Relaxed structures: Cd3Zn2S5

In Cd3Zn2S5, every Cd atom was replaced by Hg or Pb. Each began in the structure of Cd3Zn2S5, and the atoms and the lattice relaxed within its symmetry.

Cd3Zn2S5 (I-4m2), relaxed in r2SCAN (VASP):
{"group": "I-4m2", "cell": {"a": 3.992, "c": 28.779}, "sites": [["Cd", "2b", 0, 0, 0.5], ["Cd", "4e", 0, 0, 0.304], ["S", "2d", 0, 0.5, 0.75], ["S", "4f", 0, 0.5, 0.1417], ["S", "4f", 0, 0.5, 0.5542], ["Zn", "4e", 0, 0, 0.098]]}

Cd3Zn2S5 (I-4m2), relaxed in LDA (Quantum ESPRESSO):
{"group": "I-4m2", "cell": {"a": 3.919, "c": 28.211}, "sites": [["Cd", "2a", 0, 0, 0], ["Cd", "4e", 0, 0, 0.1961], ["S", "2c", 0, 0.5, 0.25], ["S", "4f", 0, 0.5, 0.0541], ["S", "4f", 0, 0.5, 0.6419], ["Zn", "4e", 0, 0, 0.402]]}

Cd3Zn2S5 (I-4m2), relaxed in LAK (VASP):
{"group": "I-4m2", "cell": {"a": 4.053, "c": 29.16}, "sites": [["Cd", "2b", 0, 0, 0.5], ["Cd", "4e", 0, 0, 0.304], ["S", "2d", 0, 0.5, 0.75], ["S", "4f", 0, 0.5, 0.1418], ["S", "4f", 0, 0.5, 0.5543], ["Zn", "4e", 0, 0, 0.0981]]}

Cd3Zn2S5 (I-4m2), relaxed in MS-PBEl (VASP):
{"group": "I-4m2", "cell": {"a": 4.03, "c": 28.929}, "sites": [["Cd", "2b", 0, 0, 0.5], ["Cd", "4e", 0, 0, 0.3038], ["S", "2d", 0, 0.5, 0.75], ["S", "4f", 0, 0.5, 0.1422], ["S", "4f", 0, 0.5, 0.5541], ["Zn", "4e", 0, 0, 0.0983]]}

Hg3Zn2S5 (I-4m2), relaxed in PBEsol (VASP):
{"group": "I-4m2", "cell": {"a": 3.982, "c": 28.757}, "sites": [["Hg", "2b", 0, 0, 0.5], ["Hg", "4e", 0, 0, 0.3045], ["S", "2d", 0, 0.5, 0.75], ["S", "4f", 0, 0.5, 0.1408], ["S", "4f", 0, 0.5, 0.5547], ["Zn", "4e", 0, 0, 0.0978]]}

Hg3Zn2S5 (I-4m2), relaxed in LAK (VASP):
{"group": "I-4m2", "cell": {"a": 4.065, "c": 29.586}, "sites": [["Hg", "2b", 0, 0, 0.5], ["Hg", "4e", 0, 0, 0.3047], ["S", "2d", 0, 0.5, 0.75], ["S", "4f", 0, 0.5, 0.1403], ["S", "4f", 0, 0.5, 0.5551], ["Zn", "4e", 0, 0, 0.0977]]}

Hg3Zn2S5 (I-4m2), relaxed in MS-PBEl (VASP):
{"group": "I-4m2", "cell": {"a": 4.04, "c": 29.074}, "sites": [["Hg", "2a", 0, 0, 0], ["Hg", "4e", 0, 0, 0.1958], ["S", "2c", 0, 0.5, 0.25], ["S", "4f", 0, 0.5, 0.0547], ["S", "4f", 0, 0.5, 0.6415], ["Zn", "4e", 0, 0, 0.4017]]}

Hg3Zn2S5 (I-4m2), relaxed in LDA (SIESTA):
{"group": "I-4m2", "cell": {"a": 3.944, "c": 28.677}, "sites": [["Hg", "2b", 0, 0, 0.5], ["Hg", "4e", 0, 0, 0.3045], ["S", "2d", 0, 0.5, 0.75], ["S", "4f", 0, 0.5, 0.1411], ["S", "4f", 0, 0.5, 0.5544], ["Zn", "4e", 0, 0, 0.0978]]}

Pb3Zn2S5 (I-4m2), unstable to distortion according to a learned potential, relaxed in PBEsol (VASP):
{"group": "I-4m2", "cell": {"a": 4.075, "c": 32.803}, "sites": [["Pb", "2a", 0, 0, 0], ["Pb", "4e", 0, 0, 0.1916], ["S", "2c", 0, 0.5, 0.25], ["S", "4f", 0, 0.5, 0.0591], ["S", "4f", 0, 0.5, 0.6325], ["Zn", "4e", 0, 0, 0.4043]]}

Pb3Zn2S5 (I-4m2), unstable to distortion according to a learned potential, relaxed in LDA (Quantum ESPRESSO):
{"group": "I-4m2", "cell": {"a": 3.996, "c": 32.768}, "sites": [["Pb", "2b", 0, 0, 0.5], ["Pb", "4e", 0, 0, 0.3084], ["S", "2d", 0, 0.5, 0.75], ["S", "4f", 0, 0.5, 0.1325], ["S", "4f", 0, 0.5, 0.5592], ["Zn", "4e", 0, 0, 0.0957]]}

Pb3Zn2S5 (I-4m2), unstable to distortion according to a learned potential, relaxed in LAK (VASP):
{"group": "I-4m2", "cell": {"a": 4.185, "c": 33.324}, "sites": [["Pb", "2b", 0, 0, 0.5], ["Pb", "4e", 0, 0, 0.3085], ["S", "2d", 0, 0.5, 0.75], ["S", "4f", 0, 0.5, 0.1324], ["S", "4f", 0, 0.5, 0.5593], ["Zn", "4e", 0, 0, 0.096]]}

Pb3Zn2S5 (I-4m2), unstable to distortion according to a learned potential, relaxed in MS-PBEl (VASP):
{"group": "I-4m2", "cell": {"a": 4.162, "c": 33.022}, "sites": [["Pb", "2b", 0, 0, 0.5], ["Pb", "4e", 0, 0, 0.3083], ["S", "2d", 0, 0.5, 0.75], ["S", "4f", 0, 0.5, 0.1329], ["S", "4f", 0, 0.5, 0.559], ["Zn", "4e", 0, 0, 0.0959]]}

Hg3Zn2S5 (I-4m2), held on the lattice of Cd3Zn2S5, relaxed in r2SCAN (VASP):
{"group": "I-4m2", "cell": {"a": 3.992, "c": 28.782}, "sites": [["Hg", "2b", 0, 0, 0.5], ["Hg", "4e", 0, 0, 0.3046], ["S", "2d", 0, 0.5, 0.75], ["S", "4f", 0, 0.5, 0.1405], ["S", "4f", 0, 0.5, 0.5549], ["Zn", "4e", 0, 0, 0.0977]]}

Hg3Zn2S5 (I-4m2), held on the lattice of Cd3Zn2S5, relaxed in PBEsol (VASP):
{"group": "I-4m2", "cell": {"a": 3.966, "c": 28.524}, "sites": [["Hg", "2b", 0, 0, 0.5], ["Hg", "4e", 0, 0, 0.3045], ["S", "2d", 0, 0.5, 0.75], ["S", "4f", 0, 0.5, 0.1408], ["S", "4f", 0, 0.5, 0.5547], ["Zn", "4e", 0, 0, 0.0977]]}

Hg3Zn2S5 (I-4m2), held on the lattice of Cd3Zn2S5, relaxed in LAK (VASP):
{"group": "I-4m2", "cell": {"a": 4.052, "c": 29.16}, "sites": [["Hg", "2a", 0, 0, 0], ["Hg", "4e", 0, 0, 0.1953], ["S", "2c", 0, 0.5, 0.25], ["S", "4f", 0, 0.5, 0.0553], ["S", "4f", 0, 0.5, 0.6404], ["Zn", "4e", 0, 0, 0.402]]}

Hg3Zn2S5 (I-4m2), held on the lattice of Cd3Zn2S5, relaxed in MS-PBEl (VASP):
{"group": "I-4m2", "cell": {"a": 4.03, "c": 28.927}, "sites": [["Hg", "2b", 0, 0, 0.5], ["Hg", "4e", 0, 0, 0.3042], ["S", "2d", 0, 0.5, 0.75], ["S", "4f", 0, 0.5, 0.1414], ["S", "4f", 0, 0.5, 0.5547], ["Zn", "4e", 0, 0, 0.0982]]}

Hg3Zn2S5 (I-4m2), held on the lattice of Cd3Zn2S5, relaxed in LDA (SIESTA):
{"group": "I-4m2", "cell": {"a": 3.939, "c": 28.263}, "sites": [["Hg", "2b", 0, 0, 0.5], ["Hg", "4e", 0, 0, 0.3046], ["S", "2d", 0, 0.5, 0.75], ["S", "4f", 0, 0.5, 0.1409], ["S", "4f", 0, 0.5, 0.5545], ["Zn", "4e", 0, 0, 0.0977]]}
